Relaxed structures: In2TeS

The S and Te atoms of In2TeS were arranged in different patterns on the sites that they share. All patterns used one cell of 16 atoms with 8 of these sites, and the atoms and the lattice relaxed.

In2TeS (Cm), relaxed in PBEsol:
{"group": "Cm", "cell": {"a": 11.463, "b": 6.748, "c": 8.094, "beta": 134.91}, "sites": [["In", "4b", 0, 0.25, 0.0144], ["In", "4b", 0.4999, 0.2498, 0.5023], ["S", "2a", 0.1634, 0, 0.3353], ["S", "2a", 0.3364, 0, 0.0082], ["Te", "2a", 0.1911, 0.5, 0.0026], ["Te", "2a", 0.3092, 0.5, 0.6206]]}

In2TeS (P21/m), unstable to distortion according to a learned potential, relaxed in PBEsol:
{"group": "P2_1/m", "cell": {"a": 8.011, "b": 6.816, "c": 8.105, "beta": 90.72}, "sites": [["In", "4f", 0.2307, 0.0123, 0.7461], ["In", "4f", 0.2366, 0, 0.2434], ["S", "2e", 0.066, 0.25, 0.3949], ["S", "2e", 0.0782, 0.75, 0.077], ["Te", "2e", 0.4256, 0.75, 0.448], ["Te", "2e", 0.4432, 0.25, 0.0614]]}
